Crystal record: Ga4Se5S (Cm)

This crystal was derived from Ga2S3 (Cm) by replacing 83.3% of the S by Se in an ordered pattern.

Our DFT code relaxed the cell in HSE06, with our DFT code's soft PAW datasets, plane waves to 420 eV, Gaussian smearing of 0.02 eV, and energies, forces and stresses corrected to twice the k-points along each axis by r2SCAN's change. That geometry also served for G0W0@r2SCAN (VASP).

Computing times, on virtual CPUs of a shared AMD EPYC server
Method | k-points | One run
HSE06 (our DFT code) | 4×4×2 | 95 s on 2 CPUs
r2SCAN (our DFT code) | 7×7×3 | 2.5 min on 1 CPU
r2SCAN+D4 (our DFT code) | 7×7×3 | 89 s on 1 CPU
HLE17 (VASP) | 7×7×3 | not given
Hartree-Fock (our DFT code) | 4×4×2 | 2.9 min on 2 CPUs
G0W0@r2SCAN (VASP) | 4×4×2 | not given
evGW@r2SCAN (VASP) | 3×3×2 | not given
One run is the wall time to compute the 10-atom cell from scratch, at fixed geometry with those k-points, plus any analysis of its bands, orbitals and charges, which differs between methods. Semilocal runs correct the energies, forces and stresses of HSE06 (our DFT code) and Hartree-Fock (our DFT code) for a coarse k-mesh, and a single run's time leaves them out.

The G0W0@r2SCAN gap is rough, as its basis and k-mesh aren't fully converged. The formation energy's elemental references include the S8 molecule. The HSE06 k-mesh is coarse, which can put its gap about 0.05 eV off.

The crystal is monoclinic (Cm). Its primitive cell in JSON:
{"lattice_angstrom": [[0.0, -3.8277, 0.0], [-8.465, 1.9138, -0.0974], [3.8327, 0.0, -8.4919]], "species": ["Se", "Se", "Se", "Se", "Se", "S", "Ga", "Ga", "Ga", "Ga"], "fractional": [[0.7963, 0.5927, 0.5791], [0.7618, 0.5235, 0.1067], [0.4696, 0.9392, 0.4405], [0.1087, 0.2175, 0.2722], [0.0565, 0.1129, 0.8166], [0.4127, 0.8255, 0.9876], [0.999, 0.998, 0.004], [0.9336, 0.8672, 0.5764], [0.7065, 0.413, 0.3136], [0.3604, 0.7209, 0.1815]]}

Band gap (eV): HSE06 gives 1.62, G0W0@r2SCAN gives 2.07
Formation energy (eV/atom): HSE06 gives −0.711
Volume per atom (Å³): HSE06 gives 27.66

In HSE06 the gap is direct. evGW@r2SCAN tends to overestimate gaps. The self-consistent evGW@r2SCAN in the program VASP gives a band gap of 2.40 eV. Hartree-Fock typically makes a semiconductor's gap 5.9 eV too wide. Hartree-Fock in our DFT code disagrees on the band gap, giving 7.56 eV. Local-orbital LDA in the program CP2K disagrees on the band gap, giving 0.45 eV.

At 0 K, HSE06 finds no imaginary vibration at the zone centre. Its HSE06 energy of mixing from Ga2S3 and Ga2Se3 in the Cm structure is +5 meV/atom.